Relaxed structures: Ag2NiSn

In Ag2NiSn, every Ag atom was replaced by Cu or Pd. Each began in the structure of Ag2NiSn, and the atoms and the lattice relaxed within its symmetry.

Pd2NiSn (Pmmn), held on the lattice of Ag2NiSn, relaxed in PBEsol (VASP):
{"group": "Pmmn", "origin": 2, "cell": {"a": 4.548, "b": 5.503, "c": 5.155}, "sites": [["Ni", "2b", 0.25, 0.75, 0.6952], ["Pd", "4e", 0.25, 0.0015, 0.1753], ["Sn", "2a", 0.25, 0.25, 0.664]]}
